Relaxed structures from a DFT study of Au on Cd's site in CdTe (F-43m)

They can include metastable forms and reference structures, such as a clean host or a free molecule. Learned potentials proposed many of the starting structures, and made any amorphous part.

A periodic cell (27 Cd and 27 Te atoms), relaxed in r2SCAN+rVV10:
54
Lattice="9.7754 0 -9.7754 0 9.7754 -9.7754 9.7754 9.7754 0" pbc="T T T"
Te 11.404 11.399 -17.922
Te 14.662 14.658 -17.922
Te 17.921 17.916 -17.922
Cd 9.776 6.522 -16.291
Cd 13.035 9.781 -16.291
Cd 16.293 13.04 -16.291
Te 11.403 8.142 -14.664
Te 8.147 11.398 -14.664
Te 14.662 11.4 -14.664
Te 11.405 14.658 -14.664
Te 17.92 14.658 -14.664
Te 14.662 17.916 -14.664
Cd 9.776 3.264 -13.033
Cd 6.517 6.522 -13.034
Cd 13.034 6.523 -13.033
Cd 9.776 9.781 -13.032
Cd 16.293 9.781 -13.033
Cd 13.035 13.04 -13.034
Te 11.403 4.883 -11.404
Te 8.144 8.14 -11.406
Te 14.662 8.142 -11.404
Te 4.887 11.398 -11.404
Te 11.405 11.4 -11.407
Te 17.921 11.399 -11.406
Te 8.147 14.658 -11.404
Te 14.662 14.658 -11.406
Te 11.404 17.916 -11.406
Cd 9.776 0.005 -9.775
Cd 6.518 3.264 -9.775
Cd 13.035 3.264 -9.774
Cd 3.259 6.522 -9.775
Cd 9.776 6.524 -9.775
Cd 16.293 6.522 -9.774
Cd 6.519 9.781 -9.775
Cd 13.033 9.781 -9.775
Cd 9.776 13.038 -9.775
Te 8.147 4.883 -8.148
Te 4.887 8.142 -8.148
Te 11.405 8.14 -8.146
Te 8.144 11.4 -8.146
Te 14.662 11.398 -8.148
Te 11.403 14.658 -8.148
Cd 6.518 0.005 -6.516
Cd 3.259 3.263 -6.517
Cd 9.776 3.264 -6.516
Cd 6.518 6.523 -6.517
Cd 13.035 6.522 -6.516
Cd 9.776 9.781 -6.518
Te 4.887 4.882 -4.888
Te 8.147 8.142 -4.889
Te 11.403 11.398 -4.889
Cd 3.259 0.005 -3.258
Cd 6.518 3.263 -3.257
Cd 9.777 6.522 -3.258

A periodic cell (1 Au, 26 Cd and 27 Te atoms, charge +1), relaxed in r2SCAN+rVV10:
54
Lattice="9.7754 0 -9.7754 0 9.7754 -9.7754 9.7754 9.7754 0" pbc="T T T"
Cd 16.318 16.319 -19.545
Te 11.344 11.336 -17.975
Te 18.009 17.946 -18.001
Te 14.669 14.665 -17.92
Cd 9.771 6.545 -16.303
Cd 13.009 9.821 -16.31
Cd 16.288 13.039 -16.287
Te 11.41 8.139 -14.666
Te 8.157 11.389 -14.676
Te 14.667 11.388 -14.662
Te 11.408 14.655 -14.666
Te 17.917 14.663 -14.666
Te 14.662 17.935 -14.664
Cd 6.513 6.528 -13.035
Cd 13.038 6.527 -13.032
Cd 9.783 9.78 -13.033
Cd 16.316 9.808 -13.013
Cd 13.041 13.036 -13.04
Cd 19.52 13.034 -13.011
Cd 9.8 16.306 -13.013
Te 11.398 4.871 -11.405
Te 8.142 8.14 -11.407
Te 14.67 8.137 -11.405
Te 17.977 11.331 -11.351
Te 4.872 11.394 -11.384
Te 11.406 11.401 -11.406
Te 8.143 14.644 -11.411
Te 14.65 14.669 -11.409
Te 11.325 17.948 -11.323
Au 9.781 0.031 -9.773
Cd 9.775 6.526 -9.776
Cd 3.239 6.55 -9.769
Cd 6.516 9.779 -9.767
Cd 13.034 9.779 -9.78
Cd 9.777 13.047 -9.771
Cd 16.311 13.037 -9.815
Cd 13.004 3.268 -9.742
Te 8.138 4.873 -8.156
Te 14.677 11.39 -8.163
Te 4.88 8.144 -8.136
Te 11.404 8.137 -8.146
Te 8.145 11.398 -8.142
Te 11.41 14.647 -8.136
Cd 6.558 0.005 -6.558
Cd 3.265 3.256 -6.513
Cd 9.791 3.266 -6.545
Cd 6.521 6.535 -6.511
Cd 13.038 6.529 -6.515
Cd 9.769 9.776 -6.513
Te 4.89 4.87 -4.888
Te 8.152 8.131 -4.874
Te 11.392 11.39 -4.876
Cd 6.514 3.256 -3.258
Cd 3.224 0.012 -3.217

A periodic cell (1 Au, 26 Cd and 27 Te atoms, charge +1, atomic moments summing to 1.3 μB), relaxed in r2SCAN+rVV10:
54
Lattice="9.7754 0 -9.7754 0 9.7754 -9.7754 9.7754 9.7754 0" pbc="T T T"
Cd 13.017 13.026 -19.529
Te 11.365 11.315 -17.957
Te 17.981 17.991 -17.988
Te 14.671 14.664 -17.922
Cd 9.779 6.557 -16.304
Cd 13.033 9.803 -16.286
Cd 9.786 13.024 -16.31
Te 11.411 8.142 -14.66
Te 8.154 11.398 -14.665
Te 14.668 11.404 -14.658
Te 11.405 14.657 -14.662
Te 17.921 14.661 -14.667
Te 14.661 17.925 -14.664
Cd 6.514 6.528 -13.034
Cd 9.778 9.777 -13.029
Cd 16.292 9.783 -13.036
Cd 6.519 13.037 -13.03
Cd 13.031 13.037 -13.032
Cd 19.539 13.019 -13.015
Cd 9.787 16.319 -13.016
Te 11.393 4.866 -11.396
Te 8.142 8.139 -11.407
Te 14.661 8.135 -11.408
Te 17.957 11.3 -11.369
Te 4.885 11.4 -11.391
Te 11.406 11.396 -11.406
Te 8.153 14.661 -11.401
Te 14.652 14.664 -11.404
Te 11.34 17.992 -11.347
Au 9.784 0.046 -9.769
Cd 9.774 6.526 -9.776
Cd 3.241 6.559 -9.763
Cd 16.315 6.55 -9.777
Cd 6.521 9.777 -9.771
Cd 13.03 9.773 -9.779
Cd 9.775 13.035 -9.774
Cd 16.307 13.02 -9.79
Te 8.149 4.867 -8.16
Te 14.662 11.396 -8.157
Te 4.887 8.146 -8.136
Te 11.405 8.136 -8.146
Te 8.145 11.396 -8.142
Te 11.397 14.663 -8.15
Cd 6.535 0.016 -6.531
Cd 3.261 3.264 -6.516
Cd 6.521 6.517 -6.515
Cd 13.036 6.525 -6.516
Cd 9.773 9.774 -6.519
Cd 6.519 13.038 -6.519
Te 4.889 4.874 -4.888
Te 8.147 8.133 -4.886
Te 11.395 11.397 -4.888
Cd 3.259 6.512 -3.255
Cd 3.248 0.019 -3.239

A periodic cell (1 Au, 26 Cd and 27 Te atoms, charge +3), relaxed in r2SCAN+rVV10:
54
Lattice="9.7754 0 -9.7754 0 9.7754 -9.7754 9.7754 9.7754 0" pbc="T T T"
Cd 13.021 13.021 -19.542
Te 11.364 11.28 -17.957
Te 17.979 18.009 -17.986
Te 14.674 14.656 -17.926
Cd 9.785 6.571 -16.292
Cd 13.052 9.788 -16.27
Te 8.146 11.393 -14.657
Te 14.67 11.407 -14.658
Te 11.402 14.65 -14.66
Te 17.927 14.652 -14.668
Te 14.662 17.893 -14.663
Te 11.409 8.145 -14.646
Cd 6.526 6.516 -13.024
Cd 9.775 9.789 -13.017
Cd 13.027 13.041 -13.027
Te 11.383 4.856 -11.386
Te 8.14 8.136 -11.41
Te 14.642 8.137 -11.406
Te 17.951 11.265 -11.376
Te 4.894 11.399 -11.392
Te 11.402 11.403 -11.402
Te 8.159 14.674 -11.395
Te 14.652 14.655 -11.4
Te 11.347 18.013 -11.346
Au 9.779 0.036 -9.774
Cd 9.775 6.544 -9.776
Cd 3.252 6.571 -9.755
Cd 16.303 6.566 -9.785
Cd 6.532 9.787 -9.774
Cd 13.015 9.784 -9.774
Cd 9.774 13.045 -9.774
Cd 16.303 13.011 -9.777
Te 8.158 4.856 -8.172
Te 14.652 11.391 -8.154
Te 11.391 14.677 -8.155
Te 4.902 8.148 -8.139
Te 11.406 8.13 -8.141
Te 8.149 11.398 -8.144
Cd 6.51 0.024 -6.509
Cd 9.767 3.246 -6.526
Cd 3.257 3.288 -6.521
Cd 6.526 6.509 -6.52
Cd 13.03 6.516 -6.525
Cd 9.774 9.78 -6.528
Cd 6.526 13.042 -6.524
Te 4.888 4.877 -4.889
Te 8.149 8.129 -4.9
Te 11.401 11.393 -4.9
Cd 3.275 0.037 -3.263
Cd 3.254 6.505 -3.251
Cd 6.497 9.761 -3.281
Cd 6.523 3.287 -3.249
Cd 9.786 6.558 -3.248
Cd 9.781 13.01 -3.243

A periodic cell (1 Au, 26 Cd and 27 Te atoms, charge -1), relaxed in r2SCAN+rVV10:
54
Lattice="9.7754 0 -9.7754 0 9.7754 -9.7754 9.7754 9.7754 0" pbc="T T T"
Cd 13.016 13.025 -19.512
Cd 16.337 16.344 -19.512
Te 11.357 11.356 -17.991
Te 17.994 17.994 -17.996
Te 14.674 14.669 -17.934
Cd 13.009 9.834 -16.336
Cd 9.826 13.016 -16.334
Cd 16.286 13.048 -16.286
Cd 13.045 16.295 -16.294
Cd 19.512 16.342 -16.338
Cd 16.342 19.531 -16.341
Te 11.406 8.151 -14.691
Te 8.147 11.416 -14.683
Te 14.667 11.391 -14.67
Te 11.404 14.661 -14.674
Te 17.932 14.667 -14.677
Te 14.681 17.923 -14.684
Cd 9.78 9.791 -13.061
Cd 13.028 6.554 -13.026
Cd 16.336 9.836 -13.008
Cd 6.528 13.05 -13.026
Cd 13.046 13.048 -13.049
Cd 19.513 13.024 -13.013
Cd 9.833 16.338 -13.01
Cd 16.294 16.294 -13.046
Cd 13.029 19.522 -13.026
Te 11.41 4.879 -11.412
Te 8.151 8.146 -11.417
Te 14.688 8.153 -11.408
Te 4.882 11.407 -11.412
Te 11.408 11.406 -11.413
Te 17.99 11.355 -11.357
Te 8.157 14.685 -11.41
Te 14.669 14.661 -11.41
Te 11.366 17.987 -11.366
Cd 9.778 6.514 -9.778
Cd 6.513 9.785 -9.78
Cd 13.059 9.792 -9.781
Cd 16.332 13.015 -9.827
Cd 9.784 13.064 -9.779
Cd 13.011 16.337 -9.829
Te 4.878 8.146 -8.156
Te 11.412 8.147 -8.155
Te 8.15 11.409 -8.152
Te 14.68 11.415 -8.15
Te 11.413 14.682 -8.154
Te 8.145 4.877 -8.15
Cd 3.257 3.27 -6.521
Cd 6.524 6.538 -6.522
Cd 9.78 9.785 -6.511
Te 4.886 4.898 -4.885
Te 8.154 8.146 -4.878
Te 11.409 11.405 -4.881
Au 0.029 0.034 -0.02

A periodic cell (1 Au, 26 Cd and 27 Te atoms, atomic moments summing to 0.7 μB), relaxed in r2SCAN+rVV10:
54
Lattice="9.7754 0 -9.7754 0 9.7754 -9.7754 9.7754 9.7754 0" pbc="T T T"
Cd 13.005 13.035 -19.509
Cd 16.325 16.317 -19.536
Te 11.347 11.346 -17.973
Te 18.003 17.953 -17.996
Te 14.669 14.668 -17.921
Cd 6.563 9.772 -16.336
Cd 13.007 9.826 -16.313
Cd 16.286 13.039 -16.286
Cd 13.041 16.303 -16.286
Cd 19.539 16.318 -16.311
Te 11.41 8.139 -14.672
Te 8.157 11.395 -14.677
Te 14.666 11.392 -14.66
Te 11.407 14.661 -14.665
Te 17.916 14.667 -14.667
Te 14.661 17.942 -14.664
Cd 6.508 6.529 -13.039
Cd 13.036 6.525 -13.03
Cd 3.217 9.775 -12.987
Cd 9.782 9.775 -13.038
Cd 16.322 9.814 -13.008
Cd 6.516 13.024 -13.032
Cd 13.041 13.038 -13.039
Cd 19.511 13.031 -13.009
Cd 9.801 16.309 -13.007
Te 11.401 4.873 -11.406
Te 8.142 8.141 -11.407
Te 14.676 8.137 -11.406
Te 17.975 11.343 -11.353
Te 4.872 11.397 -11.387
Te 11.407 11.397 -11.408
Te 8.146 14.646 -11.408
Te 14.652 14.671 -11.407
Te 11.329 17.952 -11.328
Au 9.78 0.039 -9.774
Cd 3.233 6.548 -9.778
Cd 9.774 6.518 -9.776
Cd 6.512 9.776 -9.767
Cd 13.04 9.773 -9.781
Cd 9.777 13.038 -9.772
Cd 16.314 13.031 -9.819
Te 8.139 4.875 -8.152
Te 14.677 11.394 -8.161
Te 4.875 8.145 -8.138
Te 11.404 8.138 -8.147
Te 8.143 11.396 -8.141
Te 11.408 14.648 -8.139
Cd 3.264 3.249 -6.514
Cd 9.805 3.259 -6.547
Cd 6.52 6.531 -6.513
Cd 9.771 9.773 -6.509
Te 4.889 4.872 -4.887
Te 8.149 8.134 -4.872
Te 11.392 11.395 -4.874

A periodic cell (1 Au, 26 Cd and 27 Te atoms, charge +2, atomic moments summing to 0.7 μB), relaxed in r2SCAN+rVV10:
54
Lattice="9.7754 0 -9.7754 0 9.7754 -9.7754 9.7754 9.7754 0" pbc="T T T"
Cd 13.021 13.041 -19.52
Te 11.364 11.315 -17.953
Te 17.998 17.989 -17.987
Te 14.678 14.67 -17.917
Cd 9.789 6.562 -16.294
Cd 13.04 9.812 -16.277
Te 11.417 8.144 -14.651
Te 8.159 11.396 -14.662
Te 11.411 14.66 -14.657
Te 17.925 14.663 -14.665
Te 14.664 17.929 -14.662
Te 14.677 11.407 -14.65
Cd 9.772 3.256 -13.017
Cd 6.516 6.529 -13.033
Cd 9.78 9.782 -13.023
Cd 16.303 9.792 -13.026
Cd 13.033 13.041 -13.026
Cd 9.799 16.326 -13.007
Te 11.396 4.867 -11.389
Te 8.14 8.14 -11.408
Te 14.666 8.138 -11.403
Te 17.97 11.305 -11.356
Te 4.887 11.403 -11.382
Te 11.406 11.398 -11.402
Te 8.158 14.661 -11.398
Te 14.653 14.669 -11.4
Te 11.342 17.992 -11.329
Au 9.787 0.044 -9.765
Cd 6.527 3.257 -9.784
Cd 9.772 6.539 -9.776
Cd 16.322 6.56 -9.774
Cd 6.524 9.782 -9.768
Cd 13.026 9.775 -9.779
Cd 9.776 13.039 -9.77
Cd 3.249 6.566 -9.75
Te 8.151 4.869 -8.157
Te 14.662 11.392 -8.16
Te 4.896 8.147 -8.127
Te 11.405 8.134 -8.143
Te 8.148 11.396 -8.14
Te 11.4 14.661 -8.145
Cd 6.536 0.032 -6.53
Cd 3.261 3.27 -6.515
Cd 9.784 3.264 -6.527
Cd 6.529 6.525 -6.501
Cd 13.038 6.532 -6.514
Cd 9.772 9.776 -6.52
Cd 6.524 13.043 -6.518
Te 4.891 4.87 -4.885
Te 8.156 8.135 -4.876
Te 11.394 11.393 -4.887
Cd 3.254 0.038 -3.238
Cd 6.524 3.273 -3.249
Cd 3.267 6.517 -3.249

A periodic cell (1 Au, 63 Cd and 64 Te atoms, atomic moments summing to 0.7 μB), relaxed in r2SCAN+rVV10:
128
Lattice="-13.0339 0 13.0339 0 13.0339 13.0339 -13.0339 13.0339 0" pbc="T T T"
Cd -9.802 9.805 0.003
Cd -3.2 0.001 3.2
Cd -13.038 9.8 3.239
Cd -6.505 3.253 3.25
Cd -9.774 6.517 3.261
Cd -6.525 9.787 3.261
Te -4.885 4.881 4.886
Te -8.144 8.14 4.892
Te -11.396 11.407 4.879
Te -14.648 14.667 4.869
Cd -6.518 0.003 6.518
Cd -9.784 3.254 6.529
Cd -3.252 3.254 6.508
Cd -13.036 6.525 6.515
Cd -6.516 6.516 6.519
Cd -16.289 9.788 6.512
Cd -9.777 9.783 6.513
Cd -3.255 9.783 6.526
Cd -13.027 13.036 6.503
Te -8.148 4.881 8.149
Te -11.402 8.143 8.146
Te -4.888 8.139 8.147
Te -14.658 11.409 8.142
Te -8.141 11.4 8.145
Te -17.924 14.661 8.149
Te -11.403 14.661 8.141
Te -14.663 17.915 8.142
Cd -9.836 0.004 9.836
Cd -6.53 3.254 9.787
Cd -16.297 6.531 9.772
Cd -9.78 6.517 9.78
Cd -3.259 6.517 9.775
Cd -19.559 9.788 9.783
Cd -13.035 9.778 9.774
Cd -6.51 9.783 9.779
Cd -16.292 13.034 9.777
Cd -9.773 13.036 9.771
Cd -13.032 16.293 9.773
Cd -9.777 19.559 9.781
Te -11.409 4.88 11.406
Te -14.666 8.148 11.407
Te -8.145 8.142 11.402
Te -17.927 11.411 11.412
Te -11.404 11.402 11.402
Te -4.875 11.405 11.399
Te -21.202 14.667 11.426
Te -14.664 14.661 11.405
Te -8.143 14.659 11.403
Te -17.926 17.916 11.406
Te -11.404 17.917 11.406
Te -14.663 21.173 11.402
Au -13.031 0.056 13.035
Cd -19.556 6.528 13.033
Cd -13.037 6.514 13.032
Cd -6.514 6.526 13.036
Cd -16.297 9.78 13.036
Cd -9.776 9.776 13.032
Cd -19.565 13.038 13.045
Cd -13.035 13.035 13.034
Cd -6.504 13.034 13.025
Cd -16.295 16.293 13.037
Cd -9.773 16.292 13.033
Cd -13.032 19.559 13.036
Cd -16.264 22.833 13.038
Cd -22.843 16.295 13.073
Te -24.484 14.62 14.626
Te -4.867 14.665 14.644
Te -14.573 24.464 14.578
Te -14.666 4.881 14.659
Te -17.928 8.148 14.668
Te -11.41 8.146 14.661
Te -21.192 11.411 14.676
Te -14.667 11.403 14.666
Te -8.144 11.406 14.656
Te -17.926 14.662 14.669
Te -11.405 14.66 14.664
Te -21.18 17.928 14.669
Te -14.662 17.917 14.665
Te -8.141 17.915 14.665
Te -17.911 21.189 14.661
Te -11.402 21.175 14.669
Cd -13.005 3.261 16.262
Cd -16.292 6.519 16.288
Cd -9.775 6.532 16.296
Cd -13.037 9.778 16.295
Cd -6.51 9.788 16.287
Cd -16.296 13.037 16.298
Cd -9.777 13.033 16.291
Cd -22.834 13.079 16.275
Cd -19.554 16.3 16.299
Cd -13.036 16.292 16.297
Cd -16.289 19.559 16.291
Te -14.667 8.143 17.923
Te -17.923 11.402 17.929
Te -11.412 11.407 17.926
Te -21.182 14.665 17.925
Te -14.665 14.66 17.929
Te -8.147 14.66 17.921
Te -24.438 17.927 17.919
Te -17.921 17.932 17.922
Te -11.404 17.916 17.927
Te -21.175 21.196 17.925
Te -14.661 21.19 17.915
Te -17.897 24.455 17.898
Cd -22.808 16.301 19.549
Cd -13.033 6.524 19.552
Cd -9.779 9.788 19.557
Cd -19.551 13.045 19.552
Cd -13.042 13.034 19.567
Cd -16.298 16.298 19.553
Cd -19.551 19.562 19.552
Te -14.666 11.402 21.194
Te -17.92 14.661 21.183
Te -11.423 14.667 21.201
Te -21.182 17.931 21.181
Te -14.669 17.928 21.179
Te -24.44 21.187 21.188
Te -17.927 21.197 21.178
Te -21.206 24.457 21.206
Cd -16.268 13.07 22.831
Cd -19.55 16.297 22.804
Cd -13.074 16.292 22.836
Cd -26.058 22.829 22.834
Te -17.926 17.929 24.434
Te -21.193 21.194 24.445
Te -14.62 14.617 24.479
Te -24.528 24.464 24.525
Cd -16.266 16.291 26.026

A periodic cell (1 Au, 63 Cd and 64 Te atoms, charge -1), relaxed in r2SCAN+rVV10:
128
Lattice="-13.0339 0 13.0339 0 13.0339 13.0339 -13.0339 13.0339 0" pbc="T T T"
Cd -3.253 6.507 3.252
Te -4.892 4.891 4.889
Te -8.151 8.147 4.886
Te -11.405 11.406 4.866
Te -14.665 14.668 4.87
Cd -6.509 -0.001 6.51
Cd -3.249 3.258 6.506
Cd -6.519 6.524 6.521
Cd -9.786 9.789 6.503
Cd -13.033 13.037 6.488
Te -8.146 4.887 8.147
Te -11.399 8.148 8.141
Te -14.659 11.409 8.138
Te -8.145 11.401 8.143
Te -17.918 14.671 8.142
Te -11.406 14.661 8.139
Te -14.665 17.928 8.145
Te -4.887 8.149 8.151
Cd -9.782 6.512 9.782
Cd -13.037 9.773 9.769
Cd -6.505 9.791 9.785
Cd -16.297 13.03 9.77
Cd -9.771 13.038 9.771
Cd -19.558 16.286 9.783
Cd -13.032 16.297 9.77
Cd -16.279 19.566 9.786
Te -11.403 4.876 11.402
Te -14.66 8.142 11.406
Te -8.142 8.149 11.4
Te -17.927 11.405 11.405
Te -11.403 11.402 11.401
Te -4.867 11.406 11.405
Te -21.193 14.664 11.403
Te -14.664 14.662 11.4
Te -8.14 14.662 11.406
Te -17.918 17.924 11.399
Te -11.409 17.928 11.407
Te -14.661 21.203 11.405
Au -13.013 0.026 13.018
Cd -19.549 6.52 13.027
Cd -13.035 6.495 13.034
Cd -16.297 9.772 13.03
Cd -9.771 9.774 13.036
Cd -19.573 13.034 13.033
Cd -13.034 13.033 13.032
Cd -6.489 13.038 13.034
Cd -16.293 16.296 13.035
Cd -9.773 16.297 13.03
Cd -19.545 19.555 13.036
Cd -13.032 19.58 13.034
Cd -22.839 16.265 13.07
Cd -16.251 22.853 13.077
Te -24.483 14.619 14.612
Te -14.597 24.504 14.595
Te -14.666 4.874 14.664
Te -17.923 8.145 14.668
Te -11.406 8.142 14.66
Te -21.194 11.403 14.662
Te -14.664 11.401 14.663
Te -8.139 11.409 14.658
Te -17.924 14.659 14.659
Te -11.401 14.661 14.663
Te -4.87 14.668 14.665
Te -21.178 17.923 14.656
Te -14.658 17.928 14.658
Te -8.145 17.926 14.663
Te -17.913 21.187 14.655
Te -11.403 21.201 14.663
Cd -13.078 22.852 16.249
Cd -16.246 26.03 16.247
Cd -19.562 9.784 16.285
Cd -13.032 9.771 16.296
Cd -16.294 13.035 16.295
Cd -9.771 13.03 16.297
Cd -22.841 13.075 16.255
Cd -26.029 16.26 16.255
Cd -19.555 16.294 16.292
Cd -13.036 16.295 16.293
Cd -6.508 16.289 16.282
Cd -22.806 19.547 16.293
Cd -16.291 19.561 16.291
Cd -9.786 19.563 16.281
Cd -19.539 22.813 16.29
Te -14.669 8.146 17.923
Te -17.921 11.399 17.922
Te -11.408 11.406 17.927
Te -21.181 14.658 17.918
Te -14.66 14.66 17.925
Te -8.143 14.669 17.92
Te -24.443 17.92 17.916
Te -17.917 17.922 17.918
Te -11.399 17.922 17.92
Te -21.175 21.184 17.916
Te -14.655 21.187 17.913
Te -17.911 24.448 17.911
Cd -13.027 6.521 19.549
Cd -19.548 13.038 19.55
Cd -22.808 16.295 19.541
Cd -19.549 19.552 19.548
Cd -13.037 19.555 19.546
Cd -16.291 22.813 19.538
Cd -16.284 9.785 19.562
Cd -13.033 13.035 19.575
Cd -16.291 16.295 19.556
Cd -9.783 16.285 19.56
Cd -22.805 22.809 19.554
Te -14.663 11.403 21.195
Te -17.917 14.658 21.182
Te -11.403 14.664 21.195
Te -21.178 17.92 21.178
Te -14.656 17.923 21.179
Te -24.44 21.184 21.181
Te -17.916 21.183 21.175
Te -21.175 24.444 21.175
Cd -16.255 13.075 22.842
Cd -19.542 16.295 22.808
Cd -13.072 16.263 22.841
Cd -16.293 19.546 22.806
Cd -22.807 19.556 22.806
Cd -26.024 22.847 22.843
Cd -19.555 22.807 22.803
Cd -22.836 26.029 22.837
Te -17.916 17.92 24.443
Te -21.182 21.183 24.44
Te -14.611 14.615 24.485
Te -24.485 24.494 24.486
Cd -16.256 16.259 26.026
Cd -22.843 22.847 26.024

A periodic cell (64 Cd and 64 Te atoms), relaxed in r2SCAN+rVV10:
128
Lattice="-13.0339 0 13.0339 0 13.0339 13.0339 -13.0339 13.0339 0" pbc="T T T"
Cd 0 0.001 0
Cd -3.259 3.259 0
Cd -6.517 6.518 0
Cd -9.775 9.776 0
Cd -3.259 0.001 3.258
Cd -6.517 3.259 3.258
Cd 0 3.259 3.258
Cd -9.776 6.518 3.258
Cd -3.259 6.518 3.258
Cd -13.034 9.776 3.258
Cd -6.517 9.776 3.258
Cd -9.775 13.035 3.258
Te -4.888 4.887 4.888
Te -8.146 8.145 4.888
Te -11.405 11.404 4.888
Te -14.663 14.662 4.888
Cd -6.517 0.001 6.517
Cd -9.775 3.259 6.517
Cd -3.259 3.259 6.517
Cd -13.034 6.518 6.517
Cd -6.517 6.518 6.517
Cd 0 6.518 6.517
Cd -16.293 9.776 6.517
Cd -9.775 9.776 6.517
Cd -3.259 9.776 6.517
Cd -13.034 13.035 6.517
Cd -6.517 13.035 6.517
Cd -9.775 16.293 6.517
Te -8.146 4.887 8.146
Te -11.405 8.145 8.146
Te -4.888 8.145 8.146
Te -14.663 11.404 8.146
Te -8.146 11.404 8.146
Te -17.922 14.662 8.146
Te -11.404 14.662 8.146
Te -14.663 17.921 8.146
Cd -9.775 0.001 9.775
Cd -13.034 3.259 9.775
Cd -6.517 3.259 9.775
Cd -16.293 6.518 9.775
Cd -9.775 6.518 9.775
Cd -3.259 6.518 9.775
Cd -19.551 9.776 9.775
Cd -13.034 9.776 9.775
Cd -6.517 9.776 9.775
Cd 0 9.776 9.775
Cd -16.292 13.035 9.775
Cd -9.776 13.035 9.775
Cd -3.259 13.035 9.775
Cd -13.034 16.293 9.775
Cd -6.517 16.293 9.775
Cd -9.775 19.552 9.775
Te -11.405 4.887 11.405
Te -14.663 8.145 11.405
Te -8.146 8.145 11.405
Te -17.922 11.404 11.405
Te -11.405 11.404 11.405
Te -4.888 11.404 11.405
Te -21.18 14.662 11.405
Te -14.663 14.662 11.405
Te -8.146 14.662 11.405
Te -17.921 17.921 11.405
Te -11.405 17.921 11.405
Te -14.663 21.179 11.405
Cd -9.776 3.259 13.034
Cd -13.034 6.518 13.034
Cd -6.517 6.518 13.034
Cd -16.293 9.776 13.034
Cd -9.775 9.776 13.034
Cd -3.259 9.776 13.034
Cd -19.551 13.035 13.034
Cd -13.034 13.035 13.034
Cd -6.517 13.035 13.034
Cd -16.293 16.293 13.034
Cd -9.775 16.293 13.034
Cd -13.034 19.552 13.034
Te -14.663 4.887 14.663
Te -17.922 8.145 14.663
Te -11.405 8.145 14.663
Te -21.18 11.404 14.663
Te -14.664 11.403 14.663
Te -8.146 11.404 14.663
Te -24.438 14.662 14.663
Te -17.922 14.662 14.663
Te -11.405 14.662 14.663
Te -4.888 14.662 14.663
Te -21.18 17.921 14.663
Te -14.663 17.921 14.663
Te -8.146 17.921 14.663
Te -17.922 21.179 14.663
Te -11.405 21.179 14.663
Te -14.663 24.437 14.663
Cd -9.776 6.518 16.292
Cd -13.034 9.777 16.292
Cd -6.517 9.776 16.292
Cd -16.292 13.035 16.292
Cd -9.775 13.035 16.292
Cd -19.551 16.293 16.292
Cd -13.034 16.293 16.292
Cd -16.292 19.552 16.292
Te -14.663 8.145 17.922
Te -17.921 11.404 17.922
Te -11.405 11.404 17.922
Te -21.18 14.662 17.922
Te -14.663 14.662 17.922
Te -8.146 14.662 17.922
Te -24.438 17.921 17.922
Te -17.922 17.921 17.922
Te -11.405 17.921 17.922
Te -21.18 21.179 17.922
Te -14.663 21.179 17.922
Te -17.921 24.438 17.922
Cd -9.775 9.776 19.551
Cd -13.034 13.035 19.551
Cd -16.292 16.293 19.551
Cd -19.551 19.552 19.551
Te -14.663 11.404 21.18
Te -17.921 14.662 21.18
Te -11.405 14.662 21.18
Te -21.18 17.921 21.18
Te -14.663 17.921 21.18
Te -24.438 21.179 21.18
Te -17.922 21.179 21.18
Te -21.18 24.438 21.18
Te -14.663 14.662 24.439
Te -17.921 17.921 24.439
Te -21.18 21.179 24.439
Te -24.438 24.438 24.439

A periodic cell (27 Cd and 27 Te atoms), relaxed in HSE06:
54
Lattice="9.7754 0 -9.7754 0 9.7754 -9.7754 9.7754 9.7754 0" pbc="T T T"
Te 11.404 11.399 -17.922
Te 14.662 14.658 -17.922
Te 17.921 17.916 -17.922
Cd 9.776 6.522 -16.291
Cd 13.035 9.781 -16.291
Cd 16.293 13.04 -16.291
Te 11.403 8.142 -14.664
Te 8.147 11.398 -14.664
Te 14.662 11.4 -14.664
Te 11.405 14.658 -14.664
Te 17.92 14.658 -14.664
Te 14.662 17.916 -14.664
Cd 9.776 3.264 -13.033
Cd 6.517 6.522 -13.034
Cd 13.034 6.523 -13.033
Cd 9.776 9.781 -13.032
Cd 16.293 9.781 -13.033
Cd 13.035 13.04 -13.034
Te 11.403 4.883 -11.404
Te 8.144 8.14 -11.406
Te 14.662 8.142 -11.404
Te 4.887 11.398 -11.404
Te 11.405 11.4 -11.407
Te 17.921 11.399 -11.406
Te 8.147 14.658 -11.404
Te 14.662 14.658 -11.406
Te 11.404 17.916 -11.406
Cd 9.776 0.005 -9.775
Cd 6.518 3.264 -9.775
Cd 13.035 3.264 -9.774
Cd 3.259 6.522 -9.775
Cd 9.776 6.524 -9.775
Cd 16.293 6.522 -9.774
Cd 6.519 9.781 -9.775
Cd 13.033 9.781 -9.775
Cd 9.776 13.038 -9.775
Te 8.147 4.883 -8.148
Te 4.887 8.142 -8.148
Te 11.405 8.14 -8.146
Te 8.144 11.4 -8.146
Te 14.662 11.398 -8.148
Te 11.403 14.658 -8.148
Cd 6.518 0.005 -6.516
Cd 3.259 3.263 -6.517
Cd 9.776 3.264 -6.516
Cd 6.518 6.523 -6.517
Cd 13.035 6.522 -6.516
Cd 9.776 9.781 -6.518
Te 4.887 4.882 -4.888
Te 8.147 8.142 -4.889
Te 11.403 11.398 -4.889
Cd 3.259 0.005 -3.258
Cd 6.518 3.263 -3.257
Cd 9.777 6.522 -3.258
